Orthorhombic Sr4Co6SeO16 from first principles

The starting structure is that of Sr4Al6SO16 (I-43m), with Al replaced by Co, and S replaced by Se.

VASP relaxed the atoms and the lattice in PBE+U, with PBE PAW potentials (O, Co, Se, Sr_sv), a 520 eV cutoff, Gaussian smearing of 0.05 eV, U = 3.32 eV on Co d and 3×3×3 k-points along the computed cell's own vectors. r2SCAN was run once at that geometry, with no U, from the same starting spins. The spins are collinear and spin–orbit coupling is left out, so no moment has an orbital part. An atom's moment is the part within a sphere round it, so the atoms' moments needn't add up to the cell's. In a test, such moments on V to Ni lay typically 0.2 to 0.4 μB from measured ordered moments. In a test, a search of spin orders like the one below ended with antiparallel spins for three in four known antiferromagnets, and with parallel ones for seven in eight ferromagnets.

Computing times, on virtual CPUs of a shared Intel Xeon server
Method | k-points | Work | Runs | Total CPU time
PBE+U (VASP) | 3×3×3 | 1 cell of 27 atoms, relaxed | 14 | 11 h
r2SCAN (VASP) | 3×3×3 | 1 cell of 27 atoms, fixed geometry | 1 | 2.6 h
A total includes any relaxation, mostly from another method's geometry, and further runs for band edges, spin states, other properties or references, whose cells and meshes can differ.

A machine-learned potential finds that the relaxed structure, once disturbed, distorts and gains about 14 meV per atom or more. The atoms moved far, or the cell changed much in shape, as it relaxed. So its bonds may not be those of the starting structure. The PBE+U formation energy is against the pure elements, each relaxed by the same method but with no U on Co. It includes the fitted corrections of Wang et al. (2021) that the Materials Project uses: −0.687 eV for each O and −1.638 eV for each Co. In a test on known compounds, such values lay typically 0.05 eV per atom from measured enthalpies, and over 0.18 in one case of ten. It doesn't show whether the crystal is stable against other compounds.

Property | Method and value
Net spin moment of the 27-atom cell | PBE+U gives 0.00 μB, r2SCAN gives 0.00 μB
Formation energy | PBE+U gives −1.931 eV/atom
Volume | PBE+U gives 17.16 Å³ per atom

In PBE+U the state given has antiparallel spins that cancel, and a gap at the computed k-points. Its spins started with sizes of 0.6 μB on Co. The crystal was first relaxed from a start with parallel spins, and two other patterns of signs were then tried at that geometry. The lower lay 212 meV per atom of Co below the first state, so it was relaxed in its turn and is the one given. The first had parallel spins, with a net moment of 21.41 μB for this cell. An order that wasn't tried may lie lower. The relaxation kept the symmetry of the atoms and their starting spins. Any distortions of under 0.02 Å were then averaged out. The crystal started in the space group I-43m and ended in Fmm2. That change may belong to this one state at 0 K, and need not be seen in a sample. r2SCAN reached another spin state than PBE+U did.

The crystal is orthorhombic (Fmm2). Its 27-atom cell in extended XYZ format, in Å:
27
Lattice="-4.8724 4.8724 4.8824 4.8724 -4.8724 4.8824 4.868 4.868 -4.8824" pbc="T T T"
O 4.795 -1.675 1.693
O 0.072 3.152 3.179
O 4.796 1.716 -1.704
O 1.681 1.681 4.978
O 1.671 4.946 1.693
O 1.716 4.796 -1.704
O 3.187 3.187 0.095
O -1.675 4.795 1.693
O -1.674 1.674 4.829
O 3.152 0.072 3.179
O 1.674 -1.674 4.829
O 3.908 3.908 3.891
O 3.912 -3.912 5.807
O -3.912 3.912 5.807
O 0.96 0.96 8.774
O 4.946 1.671 1.693
Co 4.867 2.436 0.02
Co -0.002 4.87 2.442
Co 2.436 4.867 0.02
Co 0.001 2.432 4.903
Co 2.432 0.001 4.903
Co 4.87 -0.002 2.442
Se 0 0 9.732
Sr 2.321 -2.321 2.361
Sr 2.363 2.363 -2.341
Sr -2.321 2.321 2.361
Sr 2.505 2.505 2.541

Spin moments in μB, in the same order of atoms:
PBE+U: −0.03 0.30 0.30 0.00 0.03 −0.30 0.00 0.03 0.00 −0.30 0.00 0.00 0.00 0.00 0.00 −0.03 2.89 2.95 −2.89 2.89 −2.89 −2.95 0.00 0.00 0.00 0.00 0.00
r2SCAN: 0.11 0.21 0.21 0.00 −0.11 −0.21 0.00 −0.11 0.00 −0.21 0.00 0.00 0.00 0.00 0.00 0.11 2.73 1.87 −2.74 2.73 −2.74 −1.88 0.00 0.00 0.00 0.00 0.00